Relaxed structures: PdGaO2

Films of PdGaO2 with (11-20) faces were cut to different thicknesses. Each has the bulk's composition, and bare surfaces. Indices refer to the conventional cell of the ordered crystal (R-3m). The in-plane lattice was held at the bulk's, and all atoms relaxed.

PdGaO2 (R-3m), relaxed in PBEsol:
{"group": "R-3m", "cell": {"a": 2.925, "c": 18.158}, "sites": [["Ga", "3b", 0, 0, 0.5], ["O", "6c", 0, 0, 0.1104], ["Pd", "3a", 0, 0, 0]]}

The (11-20) surface of PdGaO2 (R-3m), 4.4 Å film, relaxed in r2SCAN:
12
Lattice="6.3056 0.0042 0 -1.3633 4.8856 0 0 0 15.9255" pbc="T T F"
O 3.703 1.739 6.475
O 1.24 3.151 6.475
Ga 3.153 0.002 6.61
Pd -0.682 2.443 6.634
Pd 0 0 7.963
O 1.892 0.618 7.963
Ga 2.471 2.445 7.963
O 3.051 4.272 7.963
Ga 3.153 0.002 9.315
Pd -0.682 2.443 9.292
O 3.703 1.739 9.451
O 1.24 3.151 9.451

The (11-20) surface of PdGaO2 (R-3m), 4.4 Å film, relaxed in PBEsol:
12
Lattice="6.284 0 0 -1.3619 4.8805 0 0 0 15.9255" pbc="T T F"
O 3.698 1.748 6.47
O 1.224 3.133 6.47
Ga 3.142 0 6.604
Pd -0.681 2.44 6.645
Pd 0 0 7.963
O 1.876 0.611 7.963
Ga 2.461 2.44 7.963
O 3.046 4.27 7.963
Ga 3.142 0 9.322
Pd -0.681 2.44 9.28
O 3.698 1.748 9.456
O 1.224 3.133 9.456

The (11-20) surface of PdGaO2 (R-3m), 5.9 Å film, relaxed in r2SCAN:
16
Lattice="6.3056 0.0042 0 -1.3633 4.8856 0 0 0 17.3883" pbc="T T F"
O 3.7 1.721 6.424
O 1.242 3.169 6.424
Pd -0.682 2.443 6.595
Ga 3.153 0.002 6.712
Ga 2.471 2.445 7.753
Pd 0 0 8.023
O 1.906 0.61 8.021
O 3.036 4.28 8.021
O 3.718 1.837 9.367
Pd -0.682 2.443 9.365
O 1.225 3.052 9.367
Ga 3.153 0.002 9.635
Ga 2.471 2.445 10.676
Pd 0 0 10.794
O 1.924 0.726 10.965
O 3.018 4.164 10.965

The (11-20) surface of PdGaO2 (R-3m), 5.9 Å film, relaxed in PBEsol:
16
Lattice="6.284 0 0 -1.3619 4.8805 0 0 0 17.3883" pbc="T T F"
O 3.697 1.728 6.416
O 1.225 3.153 6.416
Pd -0.681 2.44 6.614
Ga 3.142 0 6.703
Ga 2.461 2.44 7.757
Pd 0 0 8.023
O 1.893 0.603 8.02
O 3.029 4.278 8.02
O 3.71 1.838 9.368
Pd -0.681 2.44 9.365
O 1.212 3.043 9.368
Ga 3.142 0 9.631
Ga 2.461 2.44 10.685
Pd 0 0 10.774
O 1.906 0.713 10.972
O 3.016 4.168 10.972

The (11-20) surface of PdGaO2 (R-3m), 7.3 Å film, relaxed in r2SCAN:
20
Lattice="6.3056 0.0042 0 -1.3633 4.8856 0 0 0 18.8511" pbc="T T F"
O 3.705 1.742 6.469
O 1.237 3.148 6.469
Ga 3.153 0.002 6.643
Pd -0.682 2.443 6.695
Ga 2.471 2.445 7.861
Pd 0 0 7.995
O 1.914 0.587 7.978
O 3.028 4.303 7.978
Ga 3.153 0.002 9.426
O 3.67 1.887 9.426
Pd -0.682 2.443 9.426
O 1.272 3.003 9.426
Pd 0 0 10.857
O 1.914 0.587 10.873
O 3.028 4.303 10.873
Ga 2.471 2.445 10.99
Ga 3.153 0.002 12.208
Pd -0.682 2.443 12.156
O 3.705 1.742 12.382
O 1.237 3.148 12.382

The (11-20) surface of PdGaO2 (R-3m), 7.3 Å film, relaxed in PBEsol:
20
Lattice="6.284 0 0 -1.3619 4.8805 0 0 0 18.8511" pbc="T T F"
O 3.703 1.749 6.464
O 1.219 3.132 6.464
Ga 3.142 0 6.636
Pd -0.681 2.44 6.714
Ga 2.461 2.44 7.861
Pd 0 0 8.004
O 1.898 0.582 7.976
O 3.024 4.299 7.976
Ga 3.142 0 9.426
O 3.663 1.886 9.426
Pd -0.681 2.44 9.426
O 1.259 2.994 9.426
Pd 0 0 10.847
O 1.898 0.582 10.875
O 3.024 4.299 10.875
Ga 2.461 2.44 10.99
Pd -0.681 2.44 12.137
Ga 3.142 0 12.216
O 3.703 1.749 12.387
O 1.219 3.132 12.387

The (11-20) surface of PdGaO2 (R-3m), 8.8 Å film, relaxed in r2SCAN:
24
Lattice="6.3056 0.0042 0 -1.3633 4.8856 0 0 0 20.3139" pbc="T T F"
O 3.699 1.734 6.449
O 1.243 3.156 6.449
Ga 3.153 0.002 6.67
Pd -0.682 2.443 6.677
Ga 2.471 2.445 7.816
Pd 0 0 8.041
O 1.915 0.587 8.005
O 3.028 4.303 8.005
O 3.677 1.891 9.389
Pd -0.682 2.443 9.415
O 1.266 2.999 9.389
Ga 3.153 0.002 9.491
Ga 2.471 2.445 10.822
Pd 0 0 10.898
O 1.947 0.556 10.925
O 2.995 4.333 10.925
O 3.709 1.86 12.309
Pd -0.682 2.443 12.273
O 1.233 3.03 12.309
Ga 3.153 0.002 12.498
Pd 0 0 13.637
Ga 2.471 2.445 13.644
O 1.925 0.713 13.865
O 3.018 4.176 13.865

The (11-20) surface of PdGaO2 (R-3m), 8.8 Å film, relaxed in PBEsol:
24
Lattice="6.284 0 0 -1.3619 4.8805 0 0 0 20.3139" pbc="T T F"
O 3.698 1.74 6.444
O 1.224 3.141 6.444
Ga 3.142 0 6.663
Pd -0.681 2.44 6.703
Ga 2.461 2.44 7.817
O 1.899 0.582 8.004
O 3.023 4.299 8.004
Pd 0 0 8.052
O 3.671 1.89 9.389
Pd -0.681 2.44 9.422
O 1.251 2.991 9.389
Ga 3.142 0 9.49
Ga 2.461 2.44 10.824
Pd 0 0 10.891
O 1.932 0.551 10.925
O 2.99 4.33 10.925
O 3.704 1.859 12.31
Pd -0.681 2.44 12.262
O 1.218 3.022 12.31
Ga 3.142 0 12.497
Pd 0 0 13.611
Ga 2.461 2.44 13.65
O 1.905 0.701 13.87
O 3.017 4.18 13.87
